Relaxed structures: Ag26Ge

A second Ge atom was put on Ag sites at different distances from the first, in Ge-doped Ag. All runs used one cell of 27 atoms, in which the atoms and the lattice relaxed.

Ag26Ge (Fm-3m), relaxed in r2SCAN:
{"group": "Fm-3m", "cell": {"a": 12.317}, "sites": [["Ag", "24e", 0, 0, 0.3339], ["Ag", "32f", 0.1666, 0.1666, 0.3334], ["Ag", "48h", 0, 0.1668, 0.1668], ["Ge", "4a", 0, 0, 0]]}

Ag26Ge (Fm-3m), relaxed in PBEsol:
{"group": "Fm-3m", "cell": {"a": 12.168}, "sites": [["Ag", "24e", 0, 0, 0.3338], ["Ag", "32f", 0.1667, 0.1667, 0.3333], ["Ag", "48h", 0, 0.1666, 0.1666], ["Ge", "4a", 0, 0, 0]]}

Ag25Ge2 (Immm), close pair, relaxed in r2SCAN:
{"group": "Immm", "cell": {"a": 8.698, "b": 8.741, "c": 12.293}, "sites": [["Ag", "2d", 0, 0.5, 0], ["Ag", "4f", 0.1657, 0, 0.5], ["Ag", "4j", 0, 0.5, 0.3333], ["Ag", "8l", 0, 0.1666, 0.3336], ["Ag", "8m", 0.1662, 0, 0.1656], ["Ag", "8n", 0.166, 0.333, 0.5], ["Ag", "16o", 0.1673, 0.3337, 0.1672], ["Ge", "4g", 0, 0.1709, 0]]}

Ag25Ge2 (Immm), close pair, relaxed in PBEsol:
{"group": "Immm", "cell": {"a": 8.599, "b": 8.637, "c": 12.139}, "sites": [["Ag", "2d", 0, 0.5, 0], ["Ag", "4f", 0.1659, 0, 0.5], ["Ag", "4j", 0, 0.5, 0.3334], ["Ag", "8l", 0, 0.1664, 0.3334], ["Ag", "8m", 0.1656, 0, 0.1649], ["Ag", "8n", 0.1663, 0.333, 0.5], ["Ag", "16o", 0.1673, 0.3337, 0.1672], ["Ge", "4g", 0, 0.1725, 0]]}

Ag25Ge2 (I4/mmm), middle pair, relaxed in r2SCAN:
{"group": "I4/mmm", "cell": {"a": 8.692, "c": 12.354}, "sites": [["Ag", "2a", 0, 0, 0], ["Ag", "8h", 0.1668, 0.1668, 0.5], ["Ag", "8i", 0, 0.3337, 0], ["Ag", "16m", 0.166, 0.166, 0.1664], ["Ag", "16n", 0, 0.3332, 0.3332], ["Ge", "4e", 0, 0, 0.333]]}

Ag25Ge2 (I4/mmm), middle pair, relaxed in PBEsol:
{"group": "I4/mmm", "cell": {"a": 8.608, "c": 12.149}, "sites": [["Ag", "2b", 0, 0, 0.5], ["Ag", "8h", 0.1665, 0.1665, 0], ["Ag", "8j", 0, 0.3334, 0.5], ["Ag", "16m", 0.1661, 0.1661, 0.3333], ["Ag", "16n", 0, 0.3331, 0.1667], ["Ge", "4e", 0, 0, 0.1667]]}

Ag25Ge2 (R-3m), far pair, relaxed in r2SCAN:
{"group": "R-3m", "cell": {"a": 8.695, "c": 21.396}, "sites": [["Ag", "3b", 0, 0, 0.5], ["Ag", "18g", 0, 0.3335, 0.5], ["Ag", "18h", 0.1107, 0.5553, 0.7219], ["Ag", "18h", 0.1108, 0.2215, 0.3887], ["Ag", "18h", 0.1108, 0.2217, 0.7221], ["Ge", "6c", 0, 0, 0.1659]]}

Ag25Ge2 (R-3m), far pair, relaxed in PBEsol:
{"group": "R-3m", "cell": {"a": 8.593, "c": 21.135}, "sites": [["Ag", "3b", 0, 0, 0.5], ["Ag", "18g", 0, 0.3337, 0.5], ["Ag", "18h", 0.1108, 0.2216, 0.7222], ["Ag", "18h", 0.1108, 0.2217, 0.3888], ["Ag", "18h", 0.1109, 0.5554, 0.722], ["Ge", "6c", 0, 0, 0.1659]]}
